Relaxed structures: Co2Ag2Cu

Films of Co2Ag2Cu with (001) faces were cut to different thicknesses. Each has the bulk's composition, and bare surfaces. Indices refer to the conventional cell of the ordered crystal (C2/m). The in-plane lattice was held at the bulk's, and all atoms relaxed.

Co2Ag2Cu (C2/m), spin-polarized, relaxed in r2SCAN:
{"group": "C2/m", "cell": {"a": 9.163, "b": 2.698, "c": 6.606, "beta": 122.61}, "sites": [["Ag", "4i", 0.0916, 0.5, 0.3935], ["Co", "4i", 0.2201, 0, 0.8351], ["Cu", "2a", 0, 0, 0]]}

The (001) surface of Co2Ag2Cu (C2/m), 5.5 Å film, spin-polarized, relaxed in PBEsol:
5
Lattice="2.697 0 0 -1.3485 4.4505 0 0 0 17.3265" pbc="T T F"
Ag 0 1.567 6.516
Co 1.349 3.528 7.789
Cu 1.349 1.016 8.663
Co 0 2.954 9.537
Ag 0 0.465 10.81

The (001) surface of Co2Ag2Cu (C2/m), 5.5 Å film, spin-polarized, relaxed in r2SCAN:
5
Lattice="2.6975 0 0 -1.3487 4.5827 0 0 0 17.3265" pbc="T T F"
Ag 0 1.529 6.47
Co 1.349 3.53 7.729
Cu 1.349 1.046 8.663
Co 0 3.145 9.597
Ag 0 0.563 10.856

The (001) surface of Co2Ag2Cu (C2/m), 11.0 Å film, spin-polarized, relaxed in PBEsol:
10
Lattice="2.697 0 0 -1.3485 4.4505 0 0 0 22.8464" pbc="T T F"
Ag 0 1.578 6.497
Co 1.349 3.509 7.814
Cu 1.349 0.999 8.632
Co 0 2.936 9.575
Ag 0 0.488 10.811
Ag 1.349 2.56 12.035
Co 1.349 0.112 13.271
Cu 0 2.05 14.215
Co 1.349 3.99 15.032
Ag 1.349 1.47 16.35

The (001) surface of Co2Ag2Cu (C2/m), 11.0 Å film, spin-polarized, relaxed in r2SCAN:
10
Lattice="2.6975 0 0 -1.3487 4.5827 0 0 0 22.8464" pbc="T T F"
Ag 0 1.688 6.408
Co 1.349 3.57 7.816
Cu 1.349 1.017 8.562
Co 0 2.994 9.624
Ag 0 0.497 10.79
Ag 1.349 2.642 12.056
Co 1.349 0.145 13.223
Cu 0 2.122 14.284
Co 1.349 4.152 15.03
Ag 1.349 1.451 16.439

The (001) surface of Co2Ag2Cu (C2/m), 16.6 Å film, spin-polarized, relaxed in PBEsol:
15
Lattice="2.697 0 0 -1.3485 4.4505 0 0 0 28.3663" pbc="T T F"
Ag 0 1.579 6.498
Co 1.349 3.512 7.808
Cu 1.349 0.998 8.632
Co 0 2.937 9.57
Ag 0 0.488 10.812
Ag 1.349 2.561 12.021
Co 1.349 0.096 13.29
Cu 0 2.032 14.183
Co 1.349 3.968 15.076
Ag 1.349 1.504 16.345
Ag 0 3.577 17.554
Co 0 1.128 18.796
Cu 1.349 3.066 19.734
Co 1.349 0.553 20.558
Ag 0 2.485 21.868

The (001) surface of Co2Ag2Cu (C2/m), 16.6 Å film, spin-polarized, relaxed in r2SCAN:
15
Lattice="2.6975 0 0 -1.3487 4.5827 0 0 0 28.3663" pbc="T T F"
Ag 0 1.668 6.393
Co 1.349 3.568 7.78
Cu 1.349 1.01 8.549
Co 0 3.002 9.582
Ag 0 0.504 10.785
Ag 1.349 2.65 12.004
Co 1.349 0.113 13.261
Cu 0 2.093 14.183
Co 1.349 4.073 15.105
Ag 1.349 1.535 16.362
Ag 0 3.681 17.581
Co 0 1.183 18.784
Cu 1.349 3.175 19.817
Co 1.349 0.617 20.587
Ag 0 2.517 21.974
